Crystal record: CdP2Se6 (C2/m)

CdP2Se6 was derived from CdP2O6 (C2/m; itself made from CaV2O6 by substitution) by replacing O by Se.

The geometry is from PBEsol (VASP, 520 eV cutoff) under symmetry constraints. Single-point runs followed with the hybrid HSE06@PBE (GPAW).

Computing times, on virtual CPUs of a shared server
Method | k-points | One run
PBEsol (VASP) | 6×6×3 | not given
LAK (VASP) | 6×6×3 | not given
HSE06@PBE (GPAW) | 3×3×2 | 1.8 min on 4 CPUs
One run is the wall time to compute the 9-atom cell from scratch, at fixed geometry with those k-points, plus any analysis of its bands, orbitals and charges, which differs between methods.

An atom moved by 0.8 Å as the cell relaxed, so its bonds may not be those that it was built with. The cell's proportions changed by 25% as it relaxed. A machine-learned potential finds that this structure, once disturbed, distorts and gains at least 209 meV per atom. The HSE06@PBE k-mesh misses a band edge, which was reached by a step of 0.39 eV along the PBEsol bands. The formation energy's elemental references include orthorhombic P.

The crystal is monoclinic (C2/m). Its primitive cell in JSON:
{"lattice_angstrom": [[5.7479, -2.587, 0.2447], [5.7479, 2.587, 0.2447], [-1.7019, 0.0, 7.7477]], "species": ["Se", "Se", "Se", "Se", "Se", "Se", "P", "P", "Cd"], "fractional": [[0.7599, 0.7599, 0.6129], [0.2401, 0.2401, 0.3871], [0.3626, 0.3626, 0.9056], [0.0385, 0.0385, 0.6909], [0.6374, 0.6374, 0.0944], [0.9615, 0.9615, 0.3091], [0.2284, 0.2284, 0.6748], [0.7716, 0.7716, 0.3252], [0.0, 0.0, 0.0]]}

At 0 K, the machine-learned potential MACE-MPA-0 finds it unstable, with imaginary vibration at the zone centre (down to 188i cm⁻¹). In PBEsol it is unstable against its elements.

Band gap (eV): PBEsol gives 0.29, HSE06@PBE gives 0.80
Formation energy (eV/atom): PBEsol gives 0.095
Volume per atom (Å³): PBEsol gives 25.84